Crystal record: TaPdHg2 (P4/mmm)

This crystal was modelled from ZrHg (P4/mmm) by replacing 50% of the Zr by Pd in an ordered pattern, then replacing Zr by Ta.

The geometry is from r2SCAN (VASP, 450 eV cutoff) under symmetry constraints. Single-point runs followed with the hybrid HSE06 (VASP). Values from PBEsol (VASP) follow a separate relaxation.

Computing times, on virtual CPUs of a shared Intel Xeon server
Method | k-points | One run
r2SCAN (VASP) | 9×9×8 | not given
r2SCAN (GPAW) | 9×9×8 | 1.8 min on 6 CPUs
PBEsol (VASP) | 9×9×8 | not given
TPSS (VASP) | 9×9×8 | not given
MS-PBEl (VASP) | 9×9×8 | not given
HSE06 (VASP) | 8×8×8 | not given
RPA@r2SCAN (VASP) | n/a | not given
PBEsol+DMFT (w2dynamics) | 12×12×12 | not given
One run is the wall time to compute the 4-atom cell from scratch, at fixed geometry with those k-points, plus any analysis of its bands, orbitals and charges, which differs between methods. HSE06 (VASP) takes its exact exchange from every second k-point along each axis. The RPA's time for a cell covers about twenty starts of its program, on the primitive cell and several k-meshes, which count as one run. DMFT's k-points and times are for primitive cells, which can have fewer atoms, and one run covers its bands and all the iterations of its loop.

A machine-learned potential finds that this structure, once disturbed, distorts and gains at least 118 meV per atom. The Fermi velocity is from interpolated bands, which at times puts it 10 to 20% too low. HSE06 tends to make a metal's bands too wide and its moments too large, so a GGA is often nearer to measurement. The density of states is a broadened average over interpolated bands, and can be 20% or more from the value at the Fermi level itself.

{"space_group": "P4/mmm (No. 123)", "abc_angstrom": [4.151, 4.151, 4.302], "angles": [90, 90, 90], "sites": [["Pd", "1a", 0, 0, 0], ["Ta", "1c", 0.5, 0.5, 0], ["Hg", "2e", 0, 0.5, 0.5]]}

Property | Method and value
Formation energy (eV/atom) | r2SCAN gives 0.358, PBEsol gives 0.260
Volume per atom (Å³) | r2SCAN gives 18.53, PBEsol gives 18.07
Density of states at E_F (states/eV per atom) | r2SCAN gives 1.04, HSE06 gives 0.65, PBEsol gives 1.07
Mean Fermi velocity (10⁵ m/s) | r2SCAN gives 3.3, HSE06 gives 5.4, PBEsol gives 3.2

It has no band gap in r2SCAN, and the states at the Fermi level are mainly Ta d and Pd d. It has none in HSE06 either. Local-orbital AM05 in the program SIESTA disagrees on the formation energy, giving 0.043 eV/atom. Dynamical mean-field theory (PBEsol+DMFT in w2dynamics; U = 5.1 eV and J = 0.7 eV on Pd d) describes the paramagnet at 600 K. Such results depend on U and J. The paramagnet is a Fermi liquid. It has a mass enhancement of 1.0 and no large unscreened d moment.

At 0 K, the machine-learned potential PET-OMat-S finds it unstable, with imaginary vibration at the zone centre (down to 51i cm⁻¹). In r2SCAN it is unstable against its elements. The RPA's numerical error is about 5 meV per atom in a crystal with a clear gap and 15 in one without, or at times three times that, so it doesn't resolve smaller differences. In RPA@r2SCAN (VASP), at the r2SCAN geometry, this crystal's formation energy from the elements is 0.274 eV/atom.